Relaxed structures: Mn6AlGaC2

A uniaxial stress strained Mn6AlGaC2 along [111]. Positive strain is tensile. The atoms and the rest of the lattice relaxed, so that the only stress is the imposed one.

Mn6AlGaC2 (Fm-3m), -1.6% uniaxial strain along [111], spin-polarized, relaxed in PBE (GPAW):
{"group": "R-3m", "cell": {"a": 5.417, "c": 12.992}, "sites": [["Al", "3b", 0, 0, 0.5], ["C", "6c", 0, 0, 0.2501], ["Ga", "3a", 0, 0, 0], ["Mn", "9d", 0, 0.5, 0.5], ["Mn", "9e", 0, 0.5, 0]]}

Mn6AlGaC2 (Fm-3m), -0.8% uniaxial strain along [111], spin-polarized, relaxed in PBE (GPAW):
{"group": "R-3m", "cell": {"a": 5.403, "c": 13.098}, "sites": [["Al", "3b", 0, 0, 0.5], ["C", "6c", 0, 0, 0.25], ["Ga", "3a", 0, 0, 0], ["Mn", "9d", 0, 0.5, 0.5], ["Mn", "9e", 0, 0.5, 0]]}

Mn6AlGaC2 (Fm-3m), +0.8% uniaxial strain along [111], spin-polarized, relaxed in PBE (GPAW):
{"group": "R-3m", "cell": {"a": 5.378, "c": 13.309}, "sites": [["Al", "3b", 0, 0, 0.5], ["C", "6c", 0, 0, 0.25], ["Ga", "3a", 0, 0, 0], ["Mn", "9d", 0, 0.5, 0.5], ["Mn", "9e", 0, 0.5, 0]]}

Mn6AlGaC2 (Fm-3m), +1.6% uniaxial strain along [111], spin-polarized, relaxed in PBE (GPAW):
{"group": "R-3m", "cell": {"a": 5.366, "c": 13.415}, "sites": [["Al", "3b", 0, 0, 0.5], ["C", "6c", 0, 0, 0.2499], ["Ga", "3a", 0, 0, 0], ["Mn", "9d", 0, 0.5, 0.5], ["Mn", "9e", 0, 0.5, 0]]}

Mn6AlGaC2 (Fm-3m), +1.6% uniaxial strain along [111], other dimensions held, spin-polarized, relaxed in PBE (GPAW):
{"group": "R-3m", "cell": {"a": 5.39, "c": 13.415}, "sites": [["Al", "3b", 0, 0, 0.5], ["C", "6c", 0, 0, 0.2499], ["Ga", "3a", 0, 0, 0], ["Mn", "9d", 0, 0.5, 0.5], ["Mn", "9e", 0, 0.5, 0]]}
